Relaxed structures: SnSiO4

One point defect at a time was put into SnSiO4: O vacancy (site 2 of 2); Si vacancy; Sn vacancy. The perfect cell has 24 atoms. Its lattice was held, and the atoms relaxed.

SnSiO4 (C2221), relaxed in r2SCAN+D3(BJ)-ATM:
{"group": "C222_1", "cell": {"a": 7.064, "b": 7.064, "c": 7.352}, "sites": [["O", "8c", 0.0125, 0.2889, 0.0635], ["O", "8c", 0.1885, 0.036, 0.2742], ["Si", "4b", 0, 0.1655, 0.25], ["Sn", "4a", 0.1751, 0.5, 0]]}

A neutral O vacancy (site 2 of 2) in SnSiO4 (C2221), 24-atom cell, relaxed in r2SCAN:
23
Lattice="7.209 0 0 0 -7.2264 0 -3.6045 3.6132 -7.4154" pbc="T T T"
Si -2.367 -3.583 -7.412
O 0.476 -1.423 -7.242
O -3.363 2.373 -7.153
O 2.266 0.083 -6.083
O -1.497 -3.456 -6.029
Sn -0.021 -2.296 -5.563
Sn 3.602 1.389 -5.511
O -2.044 0.324 -5.103
O 1.374 -3.528 -5.04
O -0.278 -1.193 -3.993
O 3.09 -5.035 -3.828
Si -1.217 0.116 -3.712
Si 2.193 -3.68 -3.641
O 3.222 -2.412 -3.52
O -0.352 1.419 -3.324
O 5.016 -0.154 -2.44
O 1.299 -3.697 -2.299
Sn 3.591 -1.354 -1.956
Sn -0.305 -4.698 -1.687
O 2.166 -0.274 -1.29
O 4.299 -2.453 -0.525
O 0.434 -5.845 -0.268
Si 5.055 -3.767 -0.036

A neutral O vacancy (site 2 of 2) in SnSiO4 (C2221), 24-atom cell, relaxed in PBE:
23
Lattice="7.4421 0 0 0 -7.4499 0 -3.7211 3.725 -7.5769" pbc="T T T"
Si -2.346 -3.705 -7.555
O 0.564 -1.408 -7.357
O -3.414 2.528 -7.24
O 2.423 0.125 -6.251
O -1.472 -3.512 -6.167
Sn -0.023 -2.294 -5.685
Sn 3.703 1.494 -5.621
O -2.169 0.415 -5.194
O 1.377 -3.54 -5.141
O -0.399 -1.185 -4.121
O 3.043 -5.173 -3.957
Si -1.354 0.121 -3.795
Si 2.171 -3.788 -3.726
O 3.248 -2.546 -3.544
O -0.462 1.403 -3.346
O 5.086 -0.204 -2.537
O 1.245 -3.852 -2.394
Sn 3.728 -1.483 -1.992
Sn -0.296 -4.937 -1.695
O 2.307 -0.411 -1.253
O 4.612 -2.574 -0.624
O 0.615 -6.057 -0.332
Si 5.312 -3.895 -0.033

A neutral O vacancy (site 2 of 2) in SnSiO4 (C2221), 24-atom cell, relaxed in r2SCAN+D3(BJ)-ATM:
23
Lattice="7.0645 0 0 0 -7.0638 0 -3.5322 3.5319 -7.3519" pbc="T T T"
O 0.4 -1.427 -7.219
O -3.347 2.261 -7.15
O -1.506 -3.443 -5.984
O 2.155 0.044 -5.994
Sn -0.02 -2.29 -5.515
Sn 3.542 1.318 -5.472
O -1.958 0.246 -5.076
O 1.397 -3.509 -5.013
O -0.204 -1.214 -3.912
O 3.115 -4.959 -3.756
Si -1.132 0.111 -3.673
Si 2.215 -3.603 -3.607
O 3.242 -2.33 -3.528
O -0.28 1.437 -3.334
O 4.975 -0.104 -2.377
O 1.338 -3.566 -2.252
Sn 3.5 -1.265 -1.944
Sn -0.312 -4.524 -1.688
O 2.049 -0.181 -1.345
O 4.107 -2.341 -0.451
O 0.328 -5.676 -0.216
Si 1.147 -7.029 -0.016
Si 4.884 -3.666 -0.028

A neutral Si vacancy in SnSiO4 (C2221), 24-atom cell, spin-polarized, relaxed in r2SCAN:
{"group": "C2", "cell": {"a": 16.498, "b": 7.209, "c": 7.226, "beta": 115.98}, "sites": [["O", "4c", 0.0317, 0.2237, 0.8961], ["O", "4c", 0.0469, 0.6522, 0.7035], ["O", "4c", 0.073, 0.9616, 0.0752], ["O", "4c", 0.0757, 0.3899, 0.4732], ["O", "4c", 0.1506, 0.0011, 0.5287], ["O", "4c", 0.182, 0.6216, 0.1972], ["O", "4c", 0.2103, 0.2686, 0.3036], ["O", "4c", 0.2185, 0.9222, 0.924], ["Si", "2b", 0, 0.5168, 0.5], ["Si", "4c", 0.2435, 0.9547, 0.7309], ["Sn", "4c", 0.1005, 0.19, 0.315], ["Sn", "4c", 0.1279, 0.7741, 0.9536]]}

A neutral Si vacancy in SnSiO4 (C2221), 24-atom cell, spin-polarized, relaxed in r2SCAN+D3(BJ)-ATM:
{"group": "C2", "cell": {"a": 16.313, "b": 7.064, "c": 7.064, "beta": 115.66}, "sites": [["O", "4c", 0.0335, 0.7372, 0.3965], ["O", "4c", 0.0431, 0.1613, 0.2081], ["O", "4c", 0.0728, 0.4673, 0.5797], ["O", "4c", 0.0789, 0.895, 0.983], ["O", "4c", 0.1459, 0.4954, 0.0371], ["O", "4c", 0.1804, 0.1147, 0.7083], ["O", "4c", 0.214, 0.7562, 0.8139], ["O", "4c", 0.2255, 0.4182, 0.44], ["Si", "2a", 0, 0.0241, 0], ["Si", "4c", 0.2432, 0.4475, 0.2306], ["Sn", "4c", 0.0998, 0.6889, 0.8184], ["Sn", "4c", 0.13, 0.2745, 0.4632]]}

A neutral Sn vacancy in SnSiO4 (C2221), 24-atom cell, spin-polarized, relaxed in r2SCAN:
{"group": "C2", "cell": {"a": 16.49, "b": 7.226, "c": 7.209, "beta": 115.92}, "sites": [["O", "4c", 0.0303, 0.665, 0.8399], ["O", "4c", 0.0337, 0.0627, 0.2304], ["O", "4c", 0.1099, 0.4535, 0.6631], ["O", "4c", 0.1321, 0.8294, 0.6892], ["O", "4c", 0.136, 0.9188, 0.162], ["O", "4c", 0.151, 0.3, 0.1796], ["O", "4c", 0.2151, 0.6104, 0.9976], ["O", "4c", 0.2152, 0.1148, 0.5213], ["Si", "4c", 0.1175, 0.6433, 0.7984], ["Si", "4c", 0.1395, 0.1135, 0.2862], ["Sn", "2a", 0, 0.8497, 0], ["Sn", "4c", 0.2445, 0.956, 0.7586]]}

A neutral Sn vacancy in SnSiO4 (C2221), 24-atom cell, spin-polarized, relaxed in r2SCAN+D3(BJ)-ATM:
{"group": "C2", "cell": {"a": 16.313, "b": 7.064, "c": 7.064, "beta": 115.66}, "sites": [["O", "4c", 0.0289, 0.8192, 0.7327], ["O", "4c", 0.0329, 0.4105, 0.3413], ["O", "4c", 0.0926, 0.1834, 0.1431], ["O", "4c", 0.1331, 0.5594, 0.1606], ["O", "4c", 0.1351, 0.6754, 0.6686], ["O", "4c", 0.1459, 0.0664, 0.6792], ["O", "4c", 0.2118, 0.8822, 0.0291], ["O", "4c", 0.2181, 0.3571, 0.4833], ["Si", "4c", 0.1168, 0.3801, 0.2853], ["Si", "4c", 0.1352, 0.8762, 0.7902], ["Sn", "2b", 0, 0.5992, 0.5], ["Sn", "4c", 0.2435, 0.7076, 0.2627]]}
